Trigonal Zn2Cd2Se3Te from first principles

This crystal was modelled from Mg2Cd2Se3Te (P3m1; itself made from CdSe by substitution) by replacing Mg by Zn.

How was it computed?
PBEsol: plane-wave DFT (VASP), gave the structure
HSE06@PBE: hybrid DFT (GPAW), at the PBEsol geometry
SevenNet-0: machine-learned potential, relaxed for itself
TASK: meta-GGA DFT (GPAW), at the PBEsol geometry

Computing times, on virtual CPUs of a shared server
Method | k-points | One run
PBEsol (VASP) | 7×7×2 | not given
TASK (GPAW) | 7×7×2 | 2.4 min on 2 CPUs
HSE06@PBE (GPAW) | 4×4×1 | 61 s on 2 CPUs
SevenNet-0 | n/a | under 1 s on 1 CPU
One run is the wall time to compute the 8-atom cell from scratch, at fixed geometry with those k-points, plus any analysis of its bands, orbitals and charges, which differs between methods.

Spin-orbit coupling is left out of the properties listed below, though the crystal holds Te.

Where are the atoms?
The crystal is trigonal, P3m1 (No. 156), with a = 4.213 Å, c = 13.882 Å. Its sites are Zn 1a (0, 0, 0.5186), 1b (1/3, 2/3, 0.7455); Se 1a (0, 0, 0.1797), 1b (1/3, 2/3, 0.9215), 1a (0, 0, 0.6949); Cd 1b (1/3, 2/3, 0.2498), 1a (0, 0, 0.9906); Te 1b (1/3, 2/3, 0.4511).

What does the calculation predict?
Property | Method and value
Band gap (eV) | PBEsol gives 0.45, HSE06@PBE gives 1.35, TASK gives 1.92
Formation energy (eV/atom) | PBEsol gives −0.529, SevenNet-0 gives −0.606
Volume per atom (Å³) | PBEsol gives 26.67, SevenNet-0 gives 28.24
Bulk modulus (GPa) | PBEsol gives 54, SevenNet-0 gives 45
Harmonic-mean electron mass (m_e) | PBEsol gives 0.066, TASK gives 0.162
Harmonic-mean hole mass (m_e) | PBEsol gives 0.19, TASK gives 0.35
Shear modulus (GPa) | PBEsol gives 19, SevenNet-0 gives 14

In PBEsol the gap is direct; the valence edge is mainly Te p; the conduction edge is mainly Se s, Cd s and Zn s.

What is known of its stability?
At 0 K, PBEsol finds no imaginary vibration at the zone centre.